Relaxed structures: CaAg3

In CaAg3, every Ag atom was replaced by Mg or Au. Each began in the structure of CaAg3, and the atoms and the lattice relaxed within its symmetry.

CaAg3 (I4/mmm), unstable to distortion according to a learned potential, relaxed in r2SCAN (VASP):
{"group": "I4/mmm", "cell": {"a": 4.45, "c": 8.235}, "sites": [["Ag", "2b", 0, 0, 0.5], ["Ag", "4d", 0, 0.5, 0.25], ["Ca", "2a", 0, 0, 0]]}

CaAg3 (I4/mmm), unstable to distortion according to a learned potential, relaxed in PBEsol (GPAW):
{"group": "I4/mmm", "cell": {"a": 4.314, "c": 8.389}, "sites": [["Ag", "2b", 0, 0, 0.5], ["Ag", "4d", 0, 0.5, 0.25], ["Ca", "2a", 0, 0, 0]]}

CaAu3 (I4/mmm), unstable to distortion according to a learned potential, relaxed in r2SCAN (VASP):
{"group": "I4/mmm", "cell": {"a": 4.375, "c": 8.284}, "sites": [["Au", "2b", 0, 0, 0.5], ["Au", "4d", 0, 0.5, 0.25], ["Ca", "2a", 0, 0, 0]]}

CaAu3 (I4/mmm), unstable to distortion according to a learned potential, relaxed in PBEsol (GPAW):
{"group": "I4/mmm", "cell": {"a": 4.272, "c": 8.407}, "sites": [["Au", "2b", 0, 0, 0.5], ["Au", "4d", 0, 0.5, 0.25], ["Ca", "2a", 0, 0, 0]]}

CaMg3 (I4/mmm), held on the lattice of CaAg3, relaxed in r2SCAN (VASP):
{"group": "I4/mmm", "cell": {"a": 4.437, "c": 8.274}, "sites": [["Ca", "2a", 0, 0, 0], ["Mg", "2b", 0, 0, 0.5], ["Mg", "4d", 0, 0.5, 0.25]]}

CaMg3 (I4/mmm), held on the lattice of CaAg3, relaxed in PBEsol (GPAW):
{"group": "I4/mmm", "cell": {"a": 4.314, "c": 8.389}, "sites": [["Ca", "2a", 0, 0, 0], ["Mg", "2b", 0, 0, 0.5], ["Mg", "4d", 0, 0.5, 0.25]]}
